Ti3Nb2WN6 (Cmmm)

The starting structure is that of TiNbN2 (P4/mmm), with 1/3 of the Nb replaced by W in one ordered arrangement.

How was it computed?
Structure relaxed by PBEsol in the program VASP. Relaxed separately: the machine-learned potential PET-OMat-S.

Computing times, on virtual CPUs of a shared server
Method | k-points | One run
PBEsol (VASP) | 8×8×7 | 2.9 min on 4 CPUs
r2SCAN (VASP) | 8×8×7 | 4.2 min on 6 CPUs
PET-OMat-S | n/a | under 1 s on 1 CPU
One run is the wall time to compute the 12-atom cell from scratch, at fixed geometry with those k-points, plus any analysis of its bands, orbitals and charges, which differs between methods.

A machine-learned potential finds that this structure, once disturbed, distorts and gains at least 31 meV per atom. The density of states is a broadened average over interpolated bands, and can be 20% or more from the value at the Fermi level itself.

What does the calculation predict?
Method | Formation energy (eV/atom) | Volume per atom (Å³) | Bulk modulus (GPa) | Density of states within 0.4 eV of E_F (states/eV per atom)
PBEsol | −1.390 | 9.85 | n/a | 0.49
PET-OMat-S | −1.154 | 10.27 | 275 | n/a

It has no band gap in PBEsol, and the states at the Fermi level are mainly Ti d and Nb d.

What is known of its stability?
At 0 K, PET-OMat-S finds it unstable, with imaginary vibration at the zone centre (down to 212i cm⁻¹).

Where are the atoms?
The crystal is orthorhombic (Cmmm). Its primitive cell in JSON:
{"lattice_angstrom": [[2.1407, -6.4355, 0.0], [2.1407, 6.4355, 0.0], [0.0, 0.0, 4.2879]], "species": ["N", "N", "N", "N", "N", "N", "Ti", "Ti", "Ti", "Nb", "Nb", "W"], "fractional": [[0.1653, 0.8347, 0.5], [0.0, 0.0, 0.0], [0.5, 0.5, 0.5], [0.3334, 0.6666, 0.0], [0.8347, 0.1653, 0.5], [0.6666, 0.3334, 0.0], [0.1664, 0.8336, 0.0], [0.5, 0.5, 0.0], [0.8336, 0.1664, 0.0], [0.3334, 0.6666, 0.5], [0.6666, 0.3334, 0.5], [0.0, 0.0, 0.5]]}